Relaxed structures: Mg2CdZnSe4

A uniaxial stress strained Mg2CdZnSe4 along [100]. Positive strain is tensile. Indices refer to the conventional cell of the ordered crystal (Pm). The atoms and the rest of the lattice relaxed, so that the only stress is the imposed one.

Mg2CdZnSe4 (Pm), relaxed in PBE:
{"group": "Pm", "cell": {"a": 6.912, "b": 4.228, "c": 7.324, "beta": 90.03}, "sites": [["Cd", "1b", 0.4969, 0.5, 0.8313], ["Mg", "1a", 0.4994, 0, 0.3352], ["Mg", "1b", 0, 0.5, 0.1693], ["Se", "1a", 0.1233, 0, 0.3417], ["Se", "1a", 0.6415, 0, 0.6598], ["Se", "1b", 0.1091, 0.5, 0.8249], ["Se", "1b", 0.6248, 0.5, 0.1739], ["Zn", "1a", 0.0015, 0, 0.6639]]}

Mg2CdZnSe4 (Pm), -2% uniaxial strain along [100], relaxed in PBE:
{"group": "Pm", "cell": {"a": 6.774, "b": 4.253, "c": 7.369, "beta": 90.05}, "sites": [["Cd", "1b", 0.4994, 0.5, 0.8318], ["Mg", "1a", 0.5022, 0, 0.3349], ["Mg", "1b", 0.0037, 0.5, 0.1689], ["Se", "1a", 0.121, 0, 0.3419], ["Se", "1a", 0.6383, 0, 0.66], ["Se", "1b", 0.1062, 0.5, 0.8246], ["Se", "1b", 0.6228, 0.5, 0.1739], ["Zn", "1a", 0.003, 0, 0.6639]]}

Mg2CdZnSe4 (Pm), -1% uniaxial strain along [100], relaxed in PBE:
{"group": "Pm", "cell": {"a": 6.843, "b": 4.24, "c": 7.346, "beta": 90.04}, "sites": [["Cd", "1b", 0.4981, 0.5, 0.8316], ["Mg", "1a", 0.5007, 0, 0.335], ["Mg", "1b", 0.0018, 0.5, 0.1691], ["Se", "1a", 0.1222, 0, 0.3418], ["Se", "1a", 0.6399, 0, 0.6599], ["Se", "1b", 0.1077, 0.5, 0.8248], ["Se", "1b", 0.6239, 0.5, 0.1739], ["Zn", "1a", 0.0022, 0, 0.6639]]}

Mg2CdZnSe4 (Pm), +1% uniaxial strain along [100], relaxed in PBE:
{"group": "Pm", "cell": {"a": 6.981, "b": 4.216, "c": 7.302, "beta": 90.03}, "sites": [["Cd", "1b", 0.4958, 0.5, 0.8311], ["Mg", "1a", 0.4982, 0, 0.3354], ["Mg", "1b", 0.9983, 0.5, 0.1695], ["Se", "1a", 0.1244, 0, 0.3415], ["Se", "1a", 0.6429, 0, 0.6597], ["Se", "1b", 0.1104, 0.5, 0.8251], ["Se", "1b", 0.6257, 0.5, 0.1739], ["Zn", "1a", 0.0009, 0, 0.6639]]}

Mg2CdZnSe4 (Pm), +2% uniaxial strain along [100], relaxed in PBE:
{"group": "Pm", "cell": {"a": 7.05, "b": 4.205, "c": 7.282, "beta": 90.02}, "sites": [["Cd", "1b", 0.4948, 0.5, 0.8308], ["Mg", "1a", 0.4971, 0, 0.3355], ["Mg", "1b", 0.9968, 0.5, 0.1696], ["Se", "1a", 0.1253, 0, 0.3414], ["Se", "1a", 0.6443, 0, 0.6597], ["Se", "1b", 0.1116, 0.5, 0.8253], ["Se", "1b", 0.6265, 0.5, 0.1739], ["Zn", "1a", 0.0003, 0, 0.6639]]}

Mg2CdZnSe4 (Pm), +2% uniaxial strain along [100], other dimensions held, relaxed in PBE:
{"group": "Pm", "cell": {"a": 7.05, "b": 4.228, "c": 7.324, "beta": 90.03}, "sites": [["Cd", "1b", 0.4956, 0.5, 0.8309], ["Mg", "1a", 0.4977, 0, 0.3355], ["Mg", "1b", 0.9974, 0.5, 0.1696], ["Se", "1a", 0.1247, 0, 0.3415], ["Se", "1a", 0.6435, 0, 0.6598], ["Se", "1b", 0.1113, 0.5, 0.8251], ["Se", "1b", 0.6259, 0.5, 0.1738], ["Zn", "1a", 0.0005, 0, 0.6638]]}
